Crystal record: SnSi3O8 (P1)

SnSi3O8 was built from SiO2 (P1) by replacing 25% of the Si by Ge in an ordered pattern, then replacing Ge by Sn.

How was it computed?
Structure relaxed by r2SCAN in our DFT code. Also run on that structure: the hybrid PBE0@PBE (GPAW). Relaxed separately: PBEsol (our DFT code).

Computing times, on virtual CPUs of a shared Intel Xeon (Granite Rapids) server
Method | k-points | One run
r2SCAN (our DFT code) | 6×5×5 | 4.6 min on 2 CPUs
r2SCAN (VASP) | 6×5×5 | not given
PBEsol (our DFT code) | 6×5×5 | 3.9 min on 1 CPU
PBE0@PBE (GPAW) | 3×3×3 | not given
One run is the wall time to compute the 12-atom cell from scratch, at fixed geometry with those k-points, plus any analysis of its bands, orbitals and charges, which differs between methods.

What does the calculation predict?
Property | Method and value
Band gap (eV) | r2SCAN gives 4.38, PBE0@PBE gives 6.38, PBEsol gives 3.66
Formation energy (eV/atom) | r2SCAN gives −2.565, PBEsol gives −2.430
Volume per atom (Å³) | r2SCAN gives 18.85, PBEsol gives 18.92
Harmonic-mean electron mass (m_e) | r2SCAN gives 0.853, PBEsol gives 0.861

In r2SCAN the gap is indirect; the valence edge is mainly O p; the conduction edge is mainly Sn s and O p. The force field rigid-ion Morse disagrees on the volume per atom, giving 20.53 Å³. Local-orbital PBEsol in the program SIESTA disagrees on the harmonic-mean electron mass, giving 1.097 m_e. mBJ in the program VASP has no result, as it failed a test of convergence.

What is known of its stability?
At 0 K, the machine-learned potential MACE-MPA-0 finds no imaginary vibration in a supercell of 24 atoms.

Where are the atoms?
Triclinic, P1 (No. 1), with a = 5.053 Å, b = 7.211 Å, c = 7.257 Å, α = 113.4°, β = 104.8°, γ = 97.7°
O (0.586, 0.960, 0.639), (0.874, 0.292, 0.359), (0.861, 0.975, 0.005), (0.633, 0.908, 0.267), (0.004, 0.778, 0.672), (0.515, 0.611, 0.686), (0.202, 0.043, 0.378), (0.218, 0.652, 0.286)
Sn (0.139, 0.562, 0.492)
Si (0.892, 0.051, 0.252), (0.743, 0.830, 0.752), (0.410, 0.893, 0.390)